Relaxed structures: CaScNi2Al4

In CaScNi2Al4, one Ca atom in 4 was replaced by Na, Y or Cd. All runs used one cell of 32 atoms, in which the atoms and the lattice relaxed.

CaScNi2Al4 (Amm2), relaxed in PBEsol:
{"group": "Amm2", "cell": {"a": 6.87, "b": 3.999, "c": 9.675}, "sites": [["Al", "4c", 0.202, 0, 0.2855], ["Al", "4c", 0.3088, 0, 0.5939], ["Ca", "2a", 0, 0, 0.0005], ["Ni", "2a", 0, 0, 0.7234], ["Ni", "2b", 0.5, 0, 0.1526], ["Sc", "2b", 0.5, 0, 0.8781]]}

CaScNi2Al4 (Amm2), relaxed in r2SCAN+rVV10:
{"group": "Amm2", "cell": {"a": 6.871, "b": 4.008, "c": 9.759}, "sites": [["Al", "4c", 0.2014, 0, 0.283], ["Al", "4c", 0.3094, 0, 0.5967], ["Ca", "2a", 0, 0, 0.9993], ["Ni", "2a", 0, 0, 0.7235], ["Ni", "2b", 0.5, 0, 0.1522], ["Sc", "2b", 0.5, 0, 0.8791]]}

CaScNi2Al4 (Amm2), relaxed in HSE06:
{"group": "Amm2", "cell": {"a": 6.912, "b": 4.024, "c": 9.75}, "sites": [["Al", "4c", 0.202, 0, 0.2825], ["Al", "4c", 0.3096, 0, 0.597], ["Ca", "2a", 0, 0, 0.9983], ["Ni", "2a", 0, 0, 0.7228], ["Ni", "2b", 0.5, 0, 0.1529], ["Sc", "2b", 0.5, 0, 0.8803]]}

CaScNi2Al4 (Amm2), relaxed in HSE12:
{"group": "Amm2", "cell": {"a": 6.912, "b": 4.021, "c": 9.718}, "sites": [["Al", "4c", 0.2022, 0, 0.2821], ["Al", "4c", 0.3096, 0, 0.5973], ["Ca", "2a", 0, 0, 0.998], ["Ni", "2a", 0, 0, 0.7227], ["Ni", "2b", 0.5, 0, 0.153], ["Sc", "2b", 0.5, 0, 0.8807]]}

Na substituting for Ca in CaScNi2Al4 (Amm2), 1 in 4, relaxed in r2SCAN:
{"group": "Cmm2", "cell": {"a": 8.016, "b": 13.781, "c": 9.718}, "sites": [["Al", "4e", 0, 0.0997, 0.7232], ["Al", "4e", 0, 0.1552, 0.4004], ["Al", "4e", 0, 0.3456, 0.403], ["Al", "4e", 0, 0.3999, 0.7172], ["Al", "8f", 0.2476, 0.1541, 0.9057], ["Al", "8f", 0.2486, 0.1002, 0.2147], ["Ca", "2b", 0, 0.5, 0.0003], ["Ca", "4d", 0.2478, 0, 0.5005], ["Na", "2a", 0, 0, 0.0013], ["Ni", "2a", 0, 0, 0.2754], ["Ni", "2b", 0, 0.5, 0.2757], ["Ni", "4c", 0.25, 0.25, 0.3473], ["Ni", "4d", 0.2495, 0.5, 0.7764], ["Ni", "4e", 0, 0.2515, 0.8469], ["Sc", "4c", 0.25, 0.25, 0.6223], ["Sc", "4e", 0, 0.2516, 0.1191]]}

Na substituting for Ca in CaScNi2Al4 (Amm2), 1 in 4, relaxed in PBEsol:
{"group": "Cmm2", "cell": {"a": 7.986, "b": 13.742, "c": 9.607}, "sites": [["Al", "4e", 0, 0.1002, 0.719], ["Al", "4e", 0, 0.1547, 0.4046], ["Al", "4e", 0, 0.3459, 0.4066], ["Al", "4e", 0, 0.3997, 0.7139], ["Al", "8f", 0.2472, 0.1536, 0.9085], ["Al", "8f", 0.2483, 0.1005, 0.2122], ["Ca", "2b", 0, 0.5, 0.9987], ["Ca", "4d", 0.2481, 0, 0.4989], ["Na", "2a", 0, 0, 0.9997], ["Ni", "2a", 0, 0, 0.2761], ["Ni", "2b", 0, 0.5, 0.2754], ["Ni", "4c", 0.25, 0.25, 0.3471], ["Ni", "4d", 0.2495, 0.5, 0.776], ["Ni", "4e", 0, 0.2517, 0.8466], ["Sc", "4c", 0.25, 0.25, 0.6236], ["Sc", "4e", 0, 0.2519, 0.1207]]}

Na substituting for Ca in CaScNi2Al4 (Amm2), 1 in 4, relaxed in r2SCAN+rVV10:
{"group": "Cmm2", "cell": {"a": 8.006, "b": 13.75, "c": 9.671}, "sites": [["Al", "4e", 0, 0.0998, 0.7223], ["Al", "4e", 0, 0.155, 0.4014], ["Al", "4e", 0, 0.3457, 0.4039], ["Al", "4e", 0, 0.3998, 0.7164], ["Al", "8f", 0.2475, 0.1539, 0.9065], ["Al", "8f", 0.2485, 0.1003, 0.214], ["Ca", "2b", 0, 0.5, 0.9999], ["Ca", "4d", 0.2478, 0, 0.5], ["Na", "2a", 0, 0, 0.0008], ["Ni", "2a", 0, 0, 0.2751], ["Ni", "2b", 0, 0.5, 0.2754], ["Ni", "4c", 0.25, 0.25, 0.3474], ["Ni", "4d", 0.2495, 0.5, 0.7761], ["Ni", "4e", 0, 0.2516, 0.847], ["Sc", "4c", 0.25, 0.25, 0.6227], ["Sc", "4e", 0, 0.2517, 0.1196]]}

Na substituting for Ca in CaScNi2Al4 (Amm2), 1 in 4, relaxed in HSE06:
{"group": "Cmm2", "cell": {"a": 8.047, "b": 13.843, "c": 9.635}, "sites": [["Al", "4e", 0, 0.1, 0.7228], ["Al", "4e", 0, 0.1552, 0.4011], ["Al", "4e", 0, 0.3454, 0.4039], ["Al", "4e", 0, 0.3996, 0.717], ["Al", "8f", 0.2477, 0.1541, 0.9062], ["Al", "8f", 0.2483, 0.1006, 0.2143], ["Ca", "2b", 0, 0.5, 0.001], ["Ca", "4d", 0.2477, 0, 0.501], ["Na", "2a", 0, 0, 0.0013], ["Ni", "2a", 0, 0, 0.2757], ["Ni", "2b", 0, 0.5, 0.2763], ["Ni", "4c", 0.25, 0.25, 0.3468], ["Ni", "4d", 0.2496, 0.5, 0.7771], ["Ni", "4e", 0, 0.2514, 0.8459], ["Sc", "4c", 0.25, 0.25, 0.6215], ["Sc", "4e", 0, 0.2518, 0.1181]]}

Na substituting for Ca in CaScNi2Al4 (Amm2), 1 in 4, relaxed in HSE12:
{"group": "Cmm2", "cell": {"a": 8.044, "b": 13.854, "c": 9.59}, "sites": [["Al", "4e", 0, 0.0999, 0.7231], ["Al", "4e", 0, 0.1553, 0.4009], ["Al", "4e", 0, 0.3453, 0.4036], ["Al", "4e", 0, 0.3995, 0.7174], ["Al", "8f", 0.2478, 0.1543, 0.9058], ["Al", "8f", 0.2481, 0.1006, 0.2146], ["Ca", "2b", 0, 0.5, 0.0015], ["Ca", "4d", 0.2476, 0, 0.5014], ["Na", "2a", 0, 0, 0.0016], ["Ni", "2a", 0, 0, 0.2759], ["Ni", "2b", 0, 0.5, 0.2765], ["Ni", "4c", 0.25, 0.25, 0.3466], ["Ni", "4d", 0.2496, 0.5, 0.7773], ["Ni", "4e", 0, 0.2514, 0.8455], ["Sc", "4c", 0.25, 0.25, 0.6212], ["Sc", "4e", 0, 0.2519, 0.1178]]}

Y substituting for Ca in CaScNi2Al4 (Amm2), 1 in 4, relaxed in r2SCAN:
{"group": "Cmm2", "cell": {"a": 8.034, "b": 13.716, "c": 9.805}, "sites": [["Al", "4e", 0, 0.1012, 0.7161], ["Al", "4e", 0, 0.1542, 0.4039], ["Al", "4e", 0, 0.3451, 0.4018], ["Al", "4e", 0, 0.3993, 0.7178], ["Al", "8f", 0.2496, 0.1544, 0.9038], ["Al", "8f", 0.2496, 0.1006, 0.2162], ["Ca", "2b", 0, 0.5, 0.0011], ["Ca", "4d", 0.2492, 0.5, 0.5007], ["Ni", "2a", 0, 0, 0.2739], ["Ni", "2b", 0, 0.5, 0.2766], ["Ni", "4c", 0.25, 0.25, 0.3472], ["Ni", "4d", 0.2487, 0, 0.7785], ["Ni", "4e", 0, 0.2498, 0.8493], ["Sc", "4c", 0.25, 0.25, 0.6209], ["Sc", "4e", 0, 0.2481, 0.1219], ["Y", "2a", 0, 0, 0.9986]]}

Y substituting for Ca in CaScNi2Al4 (Amm2), 1 in 4, relaxed in PBEsol:
{"group": "Cmm2", "cell": {"a": 8.006, "b": 13.682, "c": 9.683}, "sites": [["Al", "4e", 0, 0.1016, 0.713], ["Al", "4e", 0, 0.1538, 0.4072], ["Al", "4e", 0, 0.3455, 0.4054], ["Al", "4e", 0, 0.3989, 0.7146], ["Al", "8f", 0.2497, 0.101, 0.2132], ["Al", "8f", 0.2497, 0.154, 0.9071], ["Ca", "2b", 0, 0.5, 0.9995], ["Ca", "4d", 0.2493, 0.5, 0.4992], ["Ni", "2a", 0, 0, 0.2736], ["Ni", "2b", 0, 0.5, 0.2764], ["Ni", "4c", 0.25, 0.25, 0.3471], ["Ni", "4d", 0.2486, 0, 0.7784], ["Ni", "4e", 0, 0.2498, 0.8492], ["Sc", "4c", 0.25, 0.25, 0.6222], ["Sc", "4e", 0, 0.2481, 0.1233], ["Y", "2a", 0, 0, 0.9971]]}

Y substituting for Ca in CaScNi2Al4 (Amm2), 1 in 4, relaxed in r2SCAN+rVV10:
{"group": "Cmm2", "cell": {"a": 8.021, "b": 13.687, "c": 9.765}, "sites": [["Al", "4e", 0, 0.1013, 0.7153], ["Al", "4e", 0, 0.1541, 0.4047], ["Al", "4e", 0, 0.3452, 0.4027], ["Al", "4e", 0, 0.3992, 0.717], ["Al", "8f", 0.2496, 0.1007, 0.2155], ["Al", "8f", 0.2497, 0.1543, 0.9045], ["Ca", "2b", 0, 0.5, 0.0007], ["Ca", "4d", 0.2492, 0.5, 0.5003], ["Ni", "2a", 0, 0, 0.2739], ["Ni", "2b", 0, 0.5, 0.2764], ["Ni", "4c", 0.25, 0.25, 0.3474], ["Ni", "4d", 0.2488, 0, 0.7783], ["Ni", "4e", 0, 0.2498, 0.8494], ["Sc", "4c", 0.25, 0.25, 0.6213], ["Sc", "4e", 0, 0.2482, 0.1223], ["Y", "2a", 0, 0, 0.9983]]}

Y substituting for Ca in CaScNi2Al4 (Amm2), 1 in 4, relaxed in HSE06:
{"group": "Cmm2", "cell": {"a": 8.05, "b": 13.747, "c": 9.769}, "sites": [["Al", "4e", 0, 0.1018, 0.7161], ["Al", "4e", 0, 0.1541, 0.4047], ["Al", "4e", 0, 0.3452, 0.4019], ["Al", "4e", 0, 0.3988, 0.7172], ["Al", "8f", 0.2493, 0.1542, 0.9043], ["Al", "8f", 0.2493, 0.101, 0.2159], ["Ca", "2b", 0, 0.5, 0.0015], ["Ca", "4d", 0.2493, 0.5, 0.5012], ["Ni", "2a", 0, 0, 0.2739], ["Ni", "2b", 0, 0.5, 0.2769], ["Ni", "4c", 0.25, 0.25, 0.3468], ["Ni", "4d", 0.2486, 0, 0.7788], ["Ni", "4e", 0, 0.2499, 0.8491], ["Sc", "4c", 0.25, 0.25, 0.6201], ["Sc", "4e", 0, 0.248, 0.1213], ["Y", "2a", 0, 0, 0.9992]]}

Y substituting for Ca in CaScNi2Al4 (Amm2), 1 in 4, relaxed in HSE12:
{"group": "Cmm2", "cell": {"a": 8.043, "b": 13.735, "c": 9.748}, "sites": [["Al", "4e", 0, 0.1019, 0.7165], ["Al", "4e", 0, 0.1541, 0.4045], ["Al", "4e", 0, 0.3452, 0.4015], ["Al", "4e", 0, 0.3987, 0.7174], ["Al", "8f", 0.2492, 0.1541, 0.904], ["Al", "8f", 0.2493, 0.1011, 0.2163], ["Ca", "2b", 0, 0.5, 0.0018], ["Ca", "4d", 0.2493, 0.5, 0.5015], ["Ni", "2a", 0, 0, 0.274], ["Ni", "2b", 0, 0.5, 0.2769], ["Ni", "4c", 0.25, 0.25, 0.3468], ["Ni", "4d", 0.2487, 0, 0.7787], ["Ni", "4e", 0, 0.2499, 0.8491], ["Sc", "4c", 0.25, 0.25, 0.6198], ["Sc", "4e", 0, 0.2479, 0.121], ["Y", "2a", 0, 0, 0.9995]]}

Cd substituting for Ca in CaScNi2Al4 (Amm2), 1 in 4, relaxed in r2SCAN:
{"group": "Cmm2", "cell": {"a": 7.993, "b": 13.747, "c": 9.68}, "sites": [["Al", "4e", 0, 0.1006, 0.7222], ["Al", "4e", 0, 0.1543, 0.3993], ["Al", "4e", 0, 0.3455, 0.405], ["Al", "4e", 0, 0.4011, 0.7175], ["Al", "8f", 0.2461, 0.1537, 0.9085], ["Al", "8f", 0.2496, 0.1001, 0.2126], ["Ca", "2b", 0, 0.5, 0.9998], ["Ca", "4d", 0.2474, 0, 0.4998], ["Cd", "2a", 0, 0, 0.9979], ["Ni", "2a", 0, 0, 0.2672], ["Ni", "2b", 0, 0.5, 0.2744], ["Ni", "4c", 0.25, 0.25, 0.3465], ["Ni", "4d", 0.2467, 0, 0.7809], ["Ni", "4e", 0, 0.2531, 0.8472], ["Sc", "4c", 0.25, 0.25, 0.6243], ["Sc", "4e", 0, 0.2512, 0.1189]]}

Cd substituting for Ca in CaScNi2Al4 (Amm2), 1 in 4, relaxed in PBEsol:
{"group": "Cmm2", "cell": {"a": 7.951, "b": 13.72, "c": 9.586}, "sites": [["Al", "4e", 0, 0.1011, 0.718], ["Al", "4e", 0, 0.1538, 0.4031], ["Al", "4e", 0, 0.3458, 0.4083], ["Al", "4e", 0, 0.401, 0.7144], ["Al", "8f", 0.2455, 0.1532, 0.9108], ["Al", "8f", 0.2492, 0.1004, 0.2105], ["Ca", "2b", 0, 0.5, 0.9984], ["Ca", "4d", 0.2478, 0, 0.4986], ["Cd", "2a", 0, 0, 0.9969], ["Ni", "2a", 0, 0, 0.2679], ["Ni", "2b", 0, 0.5, 0.2745], ["Ni", "4c", 0.25, 0.25, 0.3464], ["Ni", "4d", 0.246, 0, 0.7809], ["Ni", "4e", 0, 0.2533, 0.8466], ["Sc", "4c", 0.25, 0.25, 0.6254], ["Sc", "4e", 0, 0.2519, 0.1203]]}

Cd substituting for Ca in CaScNi2Al4 (Amm2), 1 in 4, relaxed in r2SCAN+rVV10:
{"group": "Cmm2", "cell": {"a": 7.98, "b": 13.716, "c": 9.641}, "sites": [["Al", "4e", 0, 0.1007, 0.7213], ["Al", "4e", 0, 0.1542, 0.4002], ["Al", "4e", 0, 0.3456, 0.4057], ["Al", "4e", 0, 0.401, 0.7168], ["Al", "8f", 0.246, 0.1535, 0.909], ["Al", "8f", 0.2494, 0.1002, 0.2121], ["Ca", "2b", 0, 0.5, 0.9995], ["Ca", "4d", 0.2475, 0, 0.4995], ["Cd", "2a", 0, 0, 0.9974], ["Ni", "2a", 0, 0, 0.2672], ["Ni", "2b", 0, 0.5, 0.2742], ["Ni", "4c", 0.25, 0.25, 0.3467], ["Ni", "4d", 0.2466, 0, 0.7807], ["Ni", "4e", 0, 0.2532, 0.8473], ["Sc", "4c", 0.25, 0.25, 0.6246], ["Sc", "4e", 0, 0.2514, 0.1194]]}

Cd substituting for Ca in CaScNi2Al4 (Amm2), 1 in 4, relaxed in HSE06:
{"group": "Cmm2", "cell": {"a": 8.01, "b": 13.785, "c": 9.651}, "sites": [["Al", "4e", 0, 0.1011, 0.7217], ["Al", "4e", 0, 0.1543, 0.3998], ["Al", "4e", 0, 0.3454, 0.4058], ["Al", "4e", 0, 0.4008, 0.7172], ["Al", "8f", 0.2466, 0.1536, 0.9083], ["Al", "8f", 0.249, 0.1003, 0.2126], ["Ca", "2b", 0, 0.5, 0.0007], ["Ca", "4d", 0.2474, 0, 0.5004], ["Cd", "2a", 0, 0, 0.9983], ["Ni", "2a", 0, 0, 0.2682], ["Ni", "2b", 0, 0.5, 0.2748], ["Ni", "4c", 0.25, 0.25, 0.3462], ["Ni", "4d", 0.246, 0, 0.7815], ["Ni", "4e", 0, 0.253, 0.8467], ["Sc", "4c", 0.25, 0.25, 0.6234], ["Sc", "4e", 0, 0.2518, 0.1181]]}

Cd substituting for Ca in CaScNi2Al4 (Amm2), 1 in 4, relaxed in HSE12:
{"group": "Cmm2", "cell": {"a": 8.008, "b": 13.772, "c": 9.622}, "sites": [["Al", "4e", 0, 0.1011, 0.7222], ["Al", "4e", 0, 0.1543, 0.3994], ["Al", "4e", 0, 0.3454, 0.4055], ["Al", "4e", 0, 0.4007, 0.7176], ["Al", "8f", 0.2469, 0.1536, 0.9079], ["Al", "8f", 0.2487, 0.1003, 0.2128], ["Ca", "2b", 0, 0.5, 0.0011], ["Ca", "4d", 0.2473, 0, 0.5007], ["Cd", "2a", 0, 0, 0.9984], ["Ni", "2a", 0, 0, 0.2684], ["Ni", "2b", 0, 0.5, 0.2747], ["Ni", "4c", 0.25, 0.25, 0.3463], ["Ni", "4d", 0.246, 0, 0.7815], ["Ni", "4e", 0, 0.2529, 0.8467], ["Sc", "4c", 0.25, 0.25, 0.6231], ["Sc", "4e", 0, 0.2519, 0.1178]]}
